Monoclinic Pb2CdS2Se from first principles

The starting structure is that of PbS (R3m), with 1/3 of the Pb replaced by Cd and 1/3 of the S replaced by Se in one ordered arrangement.

How was it computed?
Our DFT code relaxed the cell in r2SCAN, with our DFT code's soft PAW datasets, plane waves to 500 eV, Gaussian smearing of 0.02 eV. That geometry also served for the hybrid HSE06 (our DFT code). A copy was also relaxed with PBEsol (our DFT code).

Computing times, on virtual CPUs of a shared AMD EPYC server
Method | k-points | One run
r2SCAN (our DFT code) | 6×6×6 | 79 s on 1 CPU
PBEsol (our DFT code) | 6×6×6 | 48 s on 1 CPU
SCAN (VASP) | 6×6×6 | not given
mBEEF (VASP) | 6×6×6 | not given
HSE06 (our DFT code) | 4×4×4 | 45 s on 2 CPUs
LC-ωPBE+SOC (our DFT code) | 4×4×4 | 6.8 min on 4 CPUs
One run is the wall time to compute the 6-atom cell from scratch, at fixed geometry with those k-points, plus any analysis of its bands, orbitals and charges, which differs between methods.

Spin-orbit coupling is left out of the properties listed below, though the crystal holds Pb. The formation energy's elemental references include the S8 molecule.

Where are the atoms?
data_Pb2CdS2Se
_symmetry_space_group_name_H-M 'Cm'
_symmetry_Int_Tables_number 8
_cell_length_a 17.723
_cell_length_b 4.257
_cell_length_c 4.403
_cell_angle_alpha 90
_cell_angle_beta 103.38
_cell_angle_gamma 90
loop_
_atom_site_label
_atom_site_fract_x
_atom_site_fract_y
_atom_site_fract_z
S1 0.1596 0 0.2572
S2 0.5102 0 0.6066
Se1 0.8091 0 0.8841
Cd1 0.6557 0 0.6014
Pb1 0.0011 0 0.0179
Pb2 0.3199 0 0.3549

What is known of its stability?
At 0 K, r2SCAN finds no imaginary vibration at the zone centre, though the machine-learned potential SevenNet-l3i5 finds a vibration that is very soft or unstable.

What does the calculation predict?
Method | Band gap (eV) | Formation energy (eV/atom) | Volume per atom (Å³) | Mean static permittivity
r2SCAN | 1.06 | −0.677 | 26.93 | 36.5
HSE06 | 1.37 | n/a | n/a | n/a
PBEsol | 0.47 | −0.519 | 25.62 | n/a

In r2SCAN the gap is indirect; the valence edge is mainly Se p and Pb s; the conduction edge is mainly Cd s and Pb p. LC-ωPBE typically makes a semiconductor's gap 4.5 eV too wide. The hybrid LC-ωPBE+SOC in our DFT code disagrees on the band gap, giving 4.86 eV.